Relaxed structures: Gd2Si2O7

Biaxial strain was applied to Gd2Si2O7 in the (100) plane. Positive strain is tensile. Indices refer to the conventional cell of the ordered crystal (C2/m). The atoms and the rest of the lattice relaxed, so that the only stress is the imposed one.

Gd2Si2O7 (C2/m), -0.75% biaxial strain in the (100) plane, spin-polarized, relaxed in PBEsol:
{"group": "C2/m", "cell": {"a": 6.982, "b": 9.016, "c": 4.714, "beta": 101.14}, "sites": [["Gd", "4g", 0, 0.3038, 0], ["O", "2c", 0, 0, 0.5], ["O", "4i", 0.1217, 0.5, 0.2829], ["O", "8j", 0.2378, 0.1491, 0.2257], ["Si", "4i", 0.2183, 0, 0.4161]]}

Gd2Si2O7 (C2/m), -0.75% biaxial strain in the (100) plane, spin-polarized, relaxed in r2SCAN:
{"group": "C2/m", "cell": {"a": 7.013, "b": 9.048, "c": 4.713, "beta": 101.09}, "sites": [["Gd", "4g", 0, 0.3038, 0], ["O", "2c", 0, 0, 0.5], ["O", "4i", 0.1246, 0.5, 0.2842], ["O", "8j", 0.2371, 0.1478, 0.2274], ["Si", "4i", 0.2168, 0, 0.4168]]}

Gd2Si2O7 (C2/m), -0.75% biaxial strain in the (100) plane, spin-polarized, relaxed in HSE06:
{"group": "C2/m", "cell": {"a": 7.001, "b": 9.071, "c": 4.721, "beta": 101.2}, "sites": [["Gd", "4g", 0, 0.3049, 0], ["O", "2c", 0, 0, 0.5], ["O", "4i", 0.1247, 0.5, 0.286], ["O", "8j", 0.2358, 0.1474, 0.2259], ["Si", "4i", 0.2163, 0, 0.4152]]}

Gd2Si2O7 (C2/m), +0.75% biaxial strain in the (100) plane, spin-polarized, relaxed in PBEsol:
{"group": "C2/m", "cell": {"a": 6.911, "b": 9.152, "c": 4.785, "beta": 101.95}, "sites": [["Gd", "4g", 0, 0.307, 0], ["O", "2c", 0, 0, 0.5], ["O", "4i", 0.1197, 0.5, 0.2873], ["O", "8j", 0.2353, 0.1474, 0.2225], ["Si", "4i", 0.2175, 0, 0.4116]]}

Gd2Si2O7 (C2/m), +0.75% biaxial strain in the (100) plane, spin-polarized, relaxed in r2SCAN:
{"group": "C2/m", "cell": {"a": 6.945, "b": 9.184, "c": 4.784, "beta": 101.9}, "sites": [["Gd", "4g", 0, 0.3069, 0], ["O", "2c", 0, 0, 0.5], ["O", "4i", 0.1227, 0.5, 0.2885], ["O", "8j", 0.2346, 0.1461, 0.2243], ["Si", "4i", 0.2161, 0, 0.4125]]}

Gd2Si2O7 (C2/m), +0.75% biaxial strain in the (100) plane, spin-polarized, relaxed in HSE06:
{"group": "C2/m", "cell": {"a": 6.933, "b": 9.208, "c": 4.792, "beta": 102.0}, "sites": [["Gd", "4g", 0, 0.3078, 0], ["O", "2c", 0, 0, 0.5], ["O", "4i", 0.1228, 0.5, 0.29], ["O", "8j", 0.2335, 0.1456, 0.2232], ["Si", "4i", 0.2156, 0, 0.4112]]}

Gd2Si2O7 (C2/m), +1.5% biaxial strain in the (100) plane, spin-polarized, relaxed in PBEsol:
{"group": "C2/m", "cell": {"a": 6.875, "b": 9.221, "c": 4.821, "beta": 102.35}, "sites": [["Gd", "4g", 0, 0.3085, 0], ["O", "2c", 0, 0, 0.5], ["O", "4i", 0.1187, 0.5, 0.2893], ["O", "8j", 0.234, 0.1465, 0.221], ["Si", "4i", 0.2172, 0, 0.4096]]}

Gd2Si2O7 (C2/m), +1.5% biaxial strain in the (100) plane, spin-polarized, relaxed in r2SCAN:
{"group": "C2/m", "cell": {"a": 6.91, "b": 9.253, "c": 4.819, "beta": 102.3}, "sites": [["Gd", "4g", 0, 0.3084, 0], ["O", "2c", 0, 0, 0.5], ["O", "4i", 0.1217, 0.5, 0.2905], ["O", "8j", 0.2334, 0.1452, 0.2229], ["Si", "4i", 0.2157, 0, 0.4105]]}

Gd2Si2O7 (C2/m), +1.5% biaxial strain in the (100) plane, spin-polarized, relaxed in HSE06:
{"group": "C2/m", "cell": {"a": 6.899, "b": 9.277, "c": 4.828, "beta": 102.38}, "sites": [["Gd", "4g", 0, 0.3092, 0], ["O", "2c", 0, 0, 0.5], ["O", "4i", 0.1218, 0.5, 0.2917], ["O", "8j", 0.2324, 0.1448, 0.222], ["Si", "4i", 0.2153, 0, 0.4093]]}

Gd2Si2O7 (C2/m), +1.5% biaxial strain in the (100) plane, other dimensions held, spin-polarized, relaxed in PBEsol:
{"group": "C2/m", "cell": {"a": 6.951, "b": 9.221, "c": 4.821, "beta": 101.71}, "sites": [["Gd", "4g", 0, 0.3081, 0], ["O", "2c", 0, 0, 0.5], ["O", "4i", 0.1212, 0.5, 0.2895], ["O", "8j", 0.234, 0.1466, 0.2213], ["Si", "4i", 0.2167, 0, 0.4108]]}

Gd2Si2O7 (C2/m), +1.5% biaxial strain in the (100) plane, other dimensions held, spin-polarized, relaxed in r2SCAN:
{"group": "C2/m", "cell": {"a": 6.983, "b": 9.253, "c": 4.819, "beta": 101.66}, "sites": [["Gd", "4g", 0, 0.308, 0], ["O", "2c", 0, 0, 0.5], ["O", "4i", 0.1241, 0.5, 0.2907], ["O", "8j", 0.2334, 0.1453, 0.2232], ["Si", "4i", 0.2152, 0, 0.4117]]}

Gd2Si2O7 (C2/m), +1.5% biaxial strain in the (100) plane, other dimensions held, spin-polarized, relaxed in HSE06:
{"group": "C2/m", "cell": {"a": 6.972, "b": 9.277, "c": 4.828, "beta": 101.77}, "sites": [["Gd", "4g", 0, 0.3088, 0], ["O", "2c", 0, 0, 0.5], ["O", "4i", 0.1243, 0.5, 0.292], ["O", "8j", 0.2324, 0.1449, 0.2223], ["Si", "4i", 0.2148, 0, 0.4105]]}
